Relaxed structures: MgPd14In

One point defect at a time was put into MgPd14In: In-on-Pd antisite (site 1 of 5); B interstitial; H interstitial. The perfect cell has 32 atoms. Its lattice was held, and the atoms relaxed.

A neutral In-on-Pd antisite (site 1 of 5) in MgPd14In (P4/mmm), 32-atom cell, relaxed in r2SCAN:
{"group": "I4/mmm", "cell": {"a": 7.843, "c": 15.856}, "sites": [["In", "2b", 0, 0, 0.5], ["In", "4d", 0, 0.5, 0.25], ["Mg", "4e", 0, 0, 0.25], ["Pd", "2a", 0, 0, 0], ["Pd", "4c", 0, 0.5, 0], ["Pd", "8f", 0.25, 0.25, 0.25], ["Pd", "8h", 0.2484, 0.2484, 0], ["Pd", "16n", 0, 0.2486, 0.1248], ["Pd", "16n", 0, 0.2506, 0.3755]]}

A neutral In-on-Pd antisite (site 1 of 5) in MgPd14In (P4/mmm), 32-atom cell, relaxed in PBEsol:
{"group": "I4/mmm", "cell": {"a": 7.784, "c": 15.728}, "sites": [["In", "2b", 0, 0, 0.5], ["In", "4d", 0, 0.5, 0.25], ["Mg", "4e", 0, 0, 0.2502], ["Pd", "2a", 0, 0, 0], ["Pd", "4c", 0, 0.5, 0], ["Pd", "8f", 0.25, 0.25, 0.25], ["Pd", "8h", 0.248, 0.248, 0], ["Pd", "16n", 0, 0.2484, 0.1243], ["Pd", "16n", 0, 0.2512, 0.3759]]}

A neutral B interstitial in MgPd14In (P4/mmm), 32-atom cell, relaxed in r2SCAN:
{"group": "I4mm", "cell": {"a": 7.843, "c": 15.856}, "sites": [["B", "2a", 0, 0, 0.8649], ["In", "4b", 0, 0.5, 0.0058], ["Mg", "2a", 0, 0, 0.0142], ["Mg", "2a", 0, 0, 0.5052], ["Pd", "2a", 0, 0, 0.2547], ["Pd", "2a", 0, 0, 0.7419], ["Pd", "4b", 0, 0.5, 0.2534], ["Pd", "8c", 0.2476, 0.2476, 0.253], ["Pd", "8c", 0.2492, 0.2492, 0.5043], ["Pd", "8d", 0, 0.2476, 0.3795], ["Pd", "8d", 0, 0.2489, 0.1299], ["Pd", "8d", 0, 0.2524, 0.628], ["Pd", "8d", 0, 0.2567, 0.8781]]}

A neutral B interstitial in MgPd14In (P4/mmm), 32-atom cell, relaxed in PBEsol:
{"group": "I4mm", "cell": {"a": 7.784, "c": 15.728}, "sites": [["B", "2a", 0, 0, 0.8656], ["In", "4b", 0, 0.5, 0.0056], ["Mg", "2a", 0, 0, 0.0141], ["Mg", "2a", 0, 0, 0.5051], ["Pd", "2a", 0, 0, 0.2545], ["Pd", "2a", 0, 0, 0.7419], ["Pd", "4b", 0, 0.5, 0.2533], ["Pd", "8c", 0.2481, 0.2481, 0.253], ["Pd", "8c", 0.2494, 0.2494, 0.5043], ["Pd", "8d", 0, 0.2471, 0.3786], ["Pd", "8d", 0, 0.249, 0.1306], ["Pd", "8d", 0, 0.2525, 0.6285], ["Pd", "8d", 0, 0.2576, 0.8779]]}

A neutral H interstitial in MgPd14In (P4/mmm), 32-atom cell, relaxed in r2SCAN:
{"group": "Fmm2", "cell": {"a": 11.091, "b": 11.091, "c": 15.856}, "sites": [["H", "4a", 0, 0, 0.1133], ["In", "8c", 0, 0.2495, 0.7429], ["Mg", "8d", 0.2497, 0, 0.7427], ["Pd", "4a", 0, 0, 0.2437], ["Pd", "4a", 0, 0, 0.4928], ["Pd", "4a", 0, 0, 0.7427], ["Pd", "4a", 0, 0, 0.9911], ["Pd", "8b", 0.25, 0.25, 0.2428], ["Pd", "8b", 0.25, 0.25, 0.4924], ["Pd", "8c", 0, 0.2486, 0.492], ["Pd", "8d", 0.2486, 0, 0.4921], ["Pd", "16e", 0.1254, 0.1243, 0.6174], ["Pd", "16e", 0.1257, 0.1245, 0.3679], ["Pd", "16e", 0.1258, 0.1244, 0.8678], ["Pd", "16e", 0.1267, 0.1256, 0.1171]]}

A neutral H interstitial in MgPd14In (P4/mmm), 32-atom cell, relaxed in PBEsol:
{"group": "Fmm2", "cell": {"a": 11.009, "b": 11.009, "c": 15.728}, "sites": [["H", "4a", 0, 0, 0.1179], ["In", "8c", 0, 0.2495, 0.7427], ["Mg", "8d", 0.2496, 0, 0.7425], ["Pd", "4a", 0, 0, 0.2439], ["Pd", "4a", 0, 0, 0.4924], ["Pd", "4a", 0, 0, 0.7426], ["Pd", "4a", 0, 0, 0.991], ["Pd", "8b", 0.25, 0.25, 0.2427], ["Pd", "8b", 0.25, 0.25, 0.4922], ["Pd", "8c", 0, 0.2487, 0.4918], ["Pd", "8d", 0.2488, 0, 0.492], ["Pd", "16e", 0.1252, 0.1242, 0.6165], ["Pd", "16e", 0.1257, 0.1245, 0.8683], ["Pd", "16e", 0.1257, 0.1246, 0.3684], ["Pd", "16e", 0.1269, 0.126, 0.1163]]}
